Relaxed structures: VTe2

In a sheet of VTe2, every V atom was replaced by Ti, Cr or Nb. Each began in the structure of VTe2, and the atoms and the in-plane lattice relaxed within its symmetry.

A sheet of VTe2, spin-polarized, relaxed in PW91 (VASP):
3
Lattice="3.5933 0 0 -1.7967 3.1119 0 0 0 16.4052" pbc="T T F"
Te 0 2.075 6.468
V 0 0 8.203
Te 1.797 1.037 9.938

A sheet of TiTe2, relaxed in PW91 (VASP):
3
Lattice="3.7591 0 0 -1.8795 3.2554 0 0 0 16.5408" pbc="T T F"
Te 0 2.17 6.53
Ti 0 0 8.27
Te 1.88 1.085 10.011

A sheet of CrTe2, spin-polarized, not the ground state, relaxed in PBE (GPAW):
3
Lattice="3.6877 0 0 -1.8439 3.1937 0 0 0 16.4453" pbc="T T F"
Te 0 2.129 6.564
Cr 0 0 8.223
Te 1.844 1.065 9.881

A sheet of CrTe2, spin-polarized, not the ground state, relaxed in PW91 (VASP):
3
Lattice="3.7022 0 0 -1.8511 3.2062 0 0 0 16.4453" pbc="T T F"
Te 0 2.137 6.572
Cr 0 0 8.223
Te 1.851 1.069 9.873

A sheet of NbTe2, relaxed in PBE (GPAW):
3
Lattice="3.6533 0 0 -1.8266 3.1638 0 0 0 16.6389" pbc="T T F"
Te 0 2.109 6.465
Nb 0 0 8.319
Te 1.827 1.055 10.174

A sheet of NbTe2, relaxed in PW91 (VASP):
3
Lattice="3.6747 0 0 -1.8374 3.1824 0 0 0 16.6389" pbc="T T F"
Te 0 2.122 6.468
Nb 0 0 8.319
Te 1.837 1.061 10.171

A sheet of NbTe2, relaxed in SCAN (GPAW):
3
Lattice="3.6325 0 0 -1.8163 3.1459 0 0 0 16.6389" pbc="T T F"
Te 0 2.097 6.485
Nb 0 0 8.319
Te 1.816 1.049 10.153

A sheet of NbTe2, held on the lattice of VTe2, relaxed in PBE (GPAW):
3
Lattice="3.6 0 0 -1.8 3.1177 0 0 0 16.4052" pbc="T T F"
Te 0 2.078 6.323
Nb 0 0 8.203
Te 1.8 1.039 10.082

A sheet of NbTe2, held on the lattice of VTe2, relaxed in PW91 (VASP):
3
Lattice="3.5933 0 0 -1.7967 3.1119 0 0 0 16.4052" pbc="T T F"
Te 0 2.075 6.312
Nb 0 0 8.203
Te 1.797 1.037 10.093
